Relaxed structures: MgSn3O4

One point defect at a time was put into MgSn3O4: O vacancy (site 1 of 4); Sn vacancy (site 3 of 3). The perfect cell has 32 atoms. Its lattice was held, and the atoms relaxed.

MgSn3O4 (P21/m), relaxed in PBE+D3(BJ) (VASP):
{"group": "P2_1/m", "cell": {"a": 4.388, "b": 3.97, "c": 14.352, "beta": 98.18}, "sites": [["Mg", "2e", 0.2056, 0.75, 0.9744], ["O", "2e", 0.0403, 0.75, 0.5675], ["O", "2e", 0.0869, 0.25, 0.6999], ["O", "2e", 0.1761, 0.75, 0.8325], ["O", "2e", 0.2444, 0.25, 0.9817], ["Sn", "2e", 0.1588, 0.25, 0.2968], ["Sn", "2e", 0.288, 0.25, 0.5655], ["Sn", "2e", 0.4108, 0.25, 0.8291]]}

A neutral O vacancy (site 1 of 4) in MgSn3O4 (P21/m), 32-atom cell, relaxed in PBE+D3(BJ) (VASP):
31
Lattice="-4.3767 -3.9705 -0.3205 4.3767 -3.9705 0.3205 -3.3766 0 13.9964" pbc="T T T"
O -3.243 -2.978 -0.09
Mg 0.931 -4.964 0.445
O 0.936 -2.978 0.428
Mg 0.931 -0.992 0.445
O -3.441 -4.906 2.143
Sn -2.384 -2.978 2.376
O 0.935 -5.02 2.463
Sn 1.954 -2.978 2.527
O -3.687 -2.978 4.09
Sn -0.4 -4.962 4.208
Sn -0.4 -0.994 4.208
O 0.692 -2.978 4.279
O -3.753 -5.024 5.866
O 0.624 -4.902 6.186
Sn -2.753 -2.978 6.155
Sn 1.724 -2.978 6.283
Sn -5.044 -4.95 7.662
Sn -0.668 -4.976 7.982
O 0.389 -2.978 8.124
O -4.038 -4.939 9.662
Sn -2.956 -6.948 9.773
Sn -2.968 -2.978 9.794
O 0.339 -4.987 9.983
Sn -5.345 -4.954 11.408
O -4.295 -2.978 11.554
Sn -0.968 -4.972 11.729
O 0.067 -2.978 11.811
Mg -4.179 -6.948 13.489
O -4.509 -4.998 13.624
Mg -4.396 -2.978 13.597
O -0.133 -4.928 13.945

A neutral Sn vacancy (site 3 of 3) in MgSn3O4 (P21/m), 32-atom cell, relaxed in PBE+D3(BJ) (VASP):
31
Lattice="-4.3767 -3.9705 -0.3205 4.3767 -3.9705 0.3205 -3.3766 0 13.9964" pbc="T T T"
Mg -3.264 -4.873 0.223
O 1.123 -2.978 0.324
Mg 1.113 -5.053 0.544
O 0.724 -4.751 2.463
O 0.724 -1.205 2.463
Sn 1.783 -2.978 2.637
Sn -0.351 -5.11 4.192
O -3.656 -2.978 4.159
Sn -0.351 -0.846 4.192
O 0.569 -2.978 4.481
O -3.723 -4.968 5.959
Sn -2.652 -2.978 5.985
O 0.654 -4.958 6.28
Sn 1.646 -2.978 6.322
Sn -5.048 -4.94 7.69
O -3.973 -2.978 7.775
Sn -0.672 -4.986 8.011
O 0.365 -2.978 8.118
O -4.029 -4.943 9.629
Sn -2.997 -6.948 9.796
Sn -2.952 -2.978 9.789
O 0.348 -4.983 9.949
Sn -5.355 -4.919 11.439
O -4.258 -2.978 11.511
Sn -0.979 -5.007 11.76
O 0.023 -2.978 11.769
Mg -4.208 -6.948 13.475
O -4.545 -4.964 13.567
Mg -4.243 -2.978 13.589
O -6.646 -2.978 13.703
O -0.168 -4.962 13.888
